Relaxed structures: Mg2AuCd

In Mg2AuCd, every Au atom was replaced by Cu or Ag. Each began in the structure of Mg2AuCd, and the atoms and the lattice relaxed within its symmetry.

Mg2AuCd (Fm-3m), relaxed in LDA (VASP):
{"group": "Fm-3m", "cell": {"a": 6.587}, "sites": [["Au", "4b", 0, 0, 0.5], ["Cd", "4a", 0, 0, 0], ["Mg", "8c", 0.25, 0.25, 0.25]]}

Mg2AuCd (Fm-3m), relaxed in SCAN (VASP):
{"group": "Fm-3m", "cell": {"a": 6.61}, "sites": [["Au", "4b", 0, 0, 0.5], ["Cd", "4a", 0, 0, 0], ["Mg", "8c", 0.25, 0.25, 0.25]]}

Mg2CuCd (Fm-3m), relaxed in LDA (VASP):
{"group": "Fm-3m", "cell": {"a": 6.469}, "sites": [["Cd", "4a", 0, 0, 0], ["Cu", "4b", 0, 0, 0.5], ["Mg", "8c", 0.25, 0.25, 0.25]]}

Mg2CuCd (Fm-3m), relaxed in SCAN (VASP):
{"group": "Fm-3m", "cell": {"a": 6.532}, "sites": [["Cd", "4a", 0, 0, 0], ["Cu", "4b", 0, 0, 0.5], ["Mg", "8c", 0.25, 0.25, 0.25]]}

Mg2AgCd (Fm-3m), relaxed in LDA (VASP):
{"group": "Fm-3m", "cell": {"a": 6.622}, "sites": [["Ag", "4b", 0, 0, 0.5], ["Cd", "4a", 0, 0, 0], ["Mg", "8c", 0.25, 0.25, 0.25]]}

Mg2AgCd (Fm-3m), relaxed in SCAN (VASP):
{"group": "Fm-3m", "cell": {"a": 6.687}, "sites": [["Ag", "4b", 0, 0, 0.5], ["Cd", "4a", 0, 0, 0], ["Mg", "8c", 0.25, 0.25, 0.25]]}

Mg2CuCd (Fm-3m), held on the lattice of Mg2AuCd, relaxed in PBEsol (GPAW):
{"group": "Fm-3m", "cell": {"a": 6.661}, "sites": [["Cd", "4a", 0, 0, 0], ["Cu", "4b", 0, 0, 0.5], ["Mg", "8c", 0.25, 0.25, 0.25]]}

Mg2CuCd (Fm-3m), held on the lattice of Mg2AuCd, relaxed in LDA (VASP):
{"group": "Fm-3m", "cell": {"a": 6.587}, "sites": [["Cd", "4a", 0, 0, 0], ["Cu", "4b", 0, 0, 0.5], ["Mg", "8c", 0.25, 0.25, 0.25]]}

Mg2CuCd (Fm-3m), held on the lattice of Mg2AuCd, relaxed in SCAN (VASP):
{"group": "Fm-3m", "cell": {"a": 6.61}, "sites": [["Cd", "4a", 0, 0, 0], ["Cu", "4b", 0, 0, 0.5], ["Mg", "8c", 0.25, 0.25, 0.25]]}
